Relaxed structures: Co4PtNi4

A uniaxial stress strained Co4PtNi4 along [100]. Positive strain is tensile. Indices refer to the conventional cell of the ordered crystal (I4/mmm). The atoms and the rest of the lattice relaxed, so that the only stress is the imposed one.

Co4PtNi4 (I4/mmm), -2.4% uniaxial strain along [100], spin-polarized, relaxed in r2SCAN (VASP):
{"group": "Immm", "cell": {"a": 3.621, "b": 7.338, "c": 7.513}, "sites": [["Co", "4g", 0, 0.3423, 0], ["Co", "4i", 0, 0, 0.3428], ["Ni", "8l", 0, 0.3286, 0.3272], ["Pt", "2a", 0, 0, 0]]}

Co4PtNi4 (I4/mmm), -2.4% uniaxial strain along [100], spin-polarized, relaxed in PBEsol (VASP):
{"group": "Immm", "cell": {"a": 3.577, "b": 7.297, "c": 7.47}, "sites": [["Co", "4g", 0, 0.3416, 0], ["Co", "4i", 0, 0, 0.342], ["Ni", "8l", 0, 0.3287, 0.3275], ["Pt", "2a", 0, 0, 0]]}

Co4PtNi4 (I4/mmm), -1.2% uniaxial strain along [100], spin-polarized, relaxed in r2SCAN (VASP):
{"group": "Immm", "cell": {"a": 3.595, "b": 7.428, "c": 7.515}, "sites": [["Co", "4g", 0, 0.3422, 0], ["Co", "4i", 0, 0, 0.3424], ["Ni", "8l", 0, 0.3282, 0.3275], ["Pt", "2a", 0, 0, 0]]}

Co4PtNi4 (I4/mmm), -1.2% uniaxial strain along [100], spin-polarized, relaxed in PBEsol (VASP):
{"group": "Immm", "cell": {"a": 3.55, "b": 7.387, "c": 7.473}, "sites": [["Co", "4g", 0, 0.3414, 0], ["Co", "4i", 0, 0, 0.3416], ["Ni", "8l", 0, 0.3284, 0.3278], ["Pt", "2a", 0, 0, 0]]}

Co4PtNi4 (I4/mmm), +1.2% uniaxial strain along [100], spin-polarized, relaxed in r2SCAN (VASP):
{"group": "Immm", "cell": {"a": 3.54, "b": 7.524, "c": 7.609}, "sites": [["Co", "4g", 0, 0.3416, 0], ["Co", "4i", 0, 0, 0.3418], ["Ni", "8l", 0, 0.3281, 0.3275], ["Pt", "2a", 0, 0, 0]]}

Co4PtNi4 (I4/mmm), +1.2% uniaxial strain along [100], spin-polarized, relaxed in PBEsol (VASP):
{"group": "Immm", "cell": {"a": 3.498, "b": 7.48, "c": 7.566}, "sites": [["Co", "4g", 0, 0.3409, 0], ["Co", "4i", 0, 0, 0.3411], ["Ni", "8l", 0, 0.3283, 0.3277], ["Pt", "2a", 0, 0, 0]]}

Co4PtNi4 (I4/mmm), +2.4% uniaxial strain along [100], spin-polarized, relaxed in r2SCAN (VASP):
{"group": "Immm", "cell": {"a": 3.507, "b": 7.536, "c": 7.699}, "sites": [["Co", "4g", 0, 0.3411, 0], ["Co", "4i", 0, 0, 0.3413], ["Ni", "8l", 0, 0.3284, 0.3271], ["Pt", "2a", 0, 0, 0]]}

Co4PtNi4 (I4/mmm), +2.4% uniaxial strain along [100], spin-polarized, relaxed in PBEsol (VASP):
{"group": "Immm", "cell": {"a": 3.471, "b": 7.483, "c": 7.656}, "sites": [["Co", "4g", 0, 0.3405, 0], ["Co", "4i", 0, 0, 0.341], ["Ni", "8l", 0, 0.3285, 0.3273], ["Pt", "2a", 0, 0, 0]]}

Co4PtNi4 (I4/mmm), +2.4% uniaxial strain along [100], other dimensions held, spin-polarized, relaxed in r2SCAN (VASP):
{"group": "Immm", "cell": {"a": 3.568, "b": 7.518, "c": 7.699}, "sites": [["Co", "4g", 0, 0.3416, 0], ["Co", "4i", 0, 0, 0.3419], ["Ni", "8l", 0, 0.3286, 0.3271], ["Pt", "2a", 0, 0, 0]]}

Co4PtNi4 (I4/mmm), +2.4% uniaxial strain along [100], other dimensions held, spin-polarized, relaxed in PBEsol (VASP):
{"group": "Immm", "cell": {"a": 3.524, "b": 7.476, "c": 7.656}, "sites": [["Co", "4g", 0, 0.3409, 0], ["Co", "4i", 0, 0, 0.3414], ["Ni", "8l", 0, 0.3287, 0.3274], ["Pt", "2a", 0, 0, 0]]}
